Relaxed structures: SnSi5Ge6

In SnSi5Ge6, a fraction x of the Ge atoms was replaced by C. Every composition used one cell of 12 atoms with 6 of these sites, and the atoms and the lattice relaxed.

SnSi5Ge5C (Cm), relaxed in PBE (CP2K):
{"group": "Cm", "cell": {"a": 12.845, "b": 3.917, "c": 11.061, "beta": 115.2}, "sites": [["C", "2a", 0.1621, 0, 0.1836], ["Ge", "2a", 0.0083, 0.5, 0.89], ["Ge", "2a", 0.1706, 0, 0.711], ["Ge", "2a", 0.3367, 0.5, 0.0535], ["Ge", "2a", 0.3396, 0.5, 0.546], ["Ge", "2a", 0.4809, 0, 0.3643], ["Si", "2a", 0.005, 0, 0.4999], ["Si", "2a", 0.02, 0, 0.0262], ["Si", "2a", 0.1734, 0.5, 0.8383], ["Si", "2a", 0.3026, 0, 0.1627], ["Si", "2a", 0.3406, 0, 0.6744], ["Sn", "2a", 0.1601, 0.5, 0.3003]]}

SnSi5Ge3C3 (Cm), relaxed in PBEsol (GPAW):
{"group": "Cm", "cell": {"a": 11.909, "b": 3.516, "c": 10.28, "beta": 116.37}, "sites": [["C", "2a", 0.0115, 0.5, 0.6191], ["C", "2a", 0.3265, 0.5, 0.792], ["C", "2a", 0.3431, 0.5, 0.3159], ["Ge", "2a", 0.1564, 0, 0.4471], ["Ge", "2a", 0.1656, 0, 0.9583], ["Ge", "2a", 0.4919, 0, 0.1247], ["Si", "2a", 0.1695, 0.5, 0.7992], ["Si", "2a", 0.1875, 0.5, 0.3232], ["Si", "2a", 0.3386, 0, 0.2126], ["Si", "2a", 0.4687, 0.5, 0.9685], ["Si", "2a", 0.4879, 0.5, 0.5073], ["Sn", "2a", 0.3528, 0, 0.682]]}

SnSi5Ge3C3 (Cm), relaxed in PBE (CP2K):
{"group": "Cm", "cell": {"a": 12.002, "b": 3.563, "c": 10.367, "beta": 116.4}, "sites": [["C", "2a", 0.0131, 0.5, 0.6185], ["C", "2a", 0.3266, 0.5, 0.7951], ["C", "2a", 0.3425, 0.5, 0.3161], ["Ge", "2a", 0.1574, 0, 0.4463], ["Ge", "2a", 0.1639, 0, 0.9564], ["Ge", "2a", 0.4924, 0, 0.1245], ["Si", "2a", 0.1692, 0.5, 0.7992], ["Si", "2a", 0.1877, 0.5, 0.3236], ["Si", "2a", 0.3385, 0, 0.2118], ["Si", "2a", 0.4682, 0.5, 0.9702], ["Si", "2a", 0.4885, 0.5, 0.5058], ["Sn", "2a", 0.3522, 0, 0.6825]]}

SnSi5GeC5 (Cm), relaxed in PBEsol (GPAW):
{"group": "Cm", "cell": {"a": 11.002, "b": 3.233, "c": 9.467, "beta": 115.4}, "sites": [["C", "2a", 0.1691, 0, 0.1984], ["C", "2a", 0.171, 0, 0.695], ["C", "2a", 0.3357, 0.5, 0.0525], ["C", "2a", 0.3407, 0.5, 0.5482], ["C", "2a", 0.4797, 0, 0.3786], ["Ge", "2a", 0.0063, 0.5, 0.8693], ["Si", "2a", 0.0005, 0, 0.0345], ["Si", "2a", 0.1963, 0.5, 0.8258], ["Si", "2a", 0.3195, 0, 0.6419], ["Si", "2a", 0.327, 0, 0.1674], ["Si", "2a", 0.4931, 0.5, 0.502], ["Sn", "2a", 0.1612, 0.5, 0.3365]]}

SnSi5GeC5 (Cm), relaxed in PBE (CP2K):
{"group": "Cm", "cell": {"a": 11.058, "b": 3.255, "c": 9.524, "beta": 115.34}, "sites": [["C", "2a", 0.1686, 0, 0.1961], ["C", "2a", 0.1714, 0, 0.6951], ["C", "2a", 0.3368, 0.5, 0.0528], ["C", "2a", 0.3413, 0.5, 0.5499], ["C", "2a", 0.4785, 0, 0.3789], ["Ge", "2a", 0.0059, 0.5, 0.8697], ["Si", "2a", 0.0007, 0, 0.0337], ["Si", "2a", 0.1956, 0.5, 0.8257], ["Si", "2a", 0.3199, 0, 0.643], ["Si", "2a", 0.3271, 0, 0.1671], ["Si", "2a", 0.4924, 0.5, 0.502], ["Sn", "2a", 0.1618, 0.5, 0.336]]}

SnSi5C6 (Cm), relaxed in PBEsol (GPAW):
{"group": "Cm", "cell": {"a": 10.488, "b": 3.159, "c": 8.964, "beta": 115.19}, "sites": [["C", "2a", 0.0022, 0.5, 0.874], ["C", "2a", 0.165, 0, 0.1808], ["C", "2a", 0.1684, 0, 0.71], ["C", "2a", 0.3378, 0.5, 0.0385], ["C", "2a", 0.3448, 0.5, 0.5652], ["C", "2a", 0.4813, 0, 0.3796], ["Si", "2a", 0.168, 0.5, 0.8335], ["Si", "2a", 0.3331, 0, 0.1596], ["Si", "2a", 0.3372, 0, 0.6767], ["Si", "2a", 0.4972, 0.5, 0.5078], ["Si", "2a", 0.4993, 0.5, 0.9909], ["Sn", "2a", 0.1657, 0.5, 0.3335]]}

SnSi5C6 (Cm), relaxed in PBE (CP2K):
{"group": "Cm", "cell": {"a": 10.531, "b": 3.172, "c": 9.004, "beta": 115.19}, "sites": [["C", "2a", 0.0022, 0.5, 0.874], ["C", "2a", 0.1648, 0, 0.179], ["C", "2a", 0.1686, 0, 0.7101], ["C", "2a", 0.3381, 0.5, 0.0384], ["C", "2a", 0.3457, 0.5, 0.5667], ["C", "2a", 0.4802, 0, 0.3799], ["Si", "2a", 0.1681, 0.5, 0.8335], ["Si", "2a", 0.3328, 0, 0.1593], ["Si", "2a", 0.3376, 0, 0.6774], ["Si", "2a", 0.4969, 0.5, 0.5082], ["Si", "2a", 0.4994, 0.5, 0.9906], ["Sn", "2a", 0.1656, 0.5, 0.3329]]}
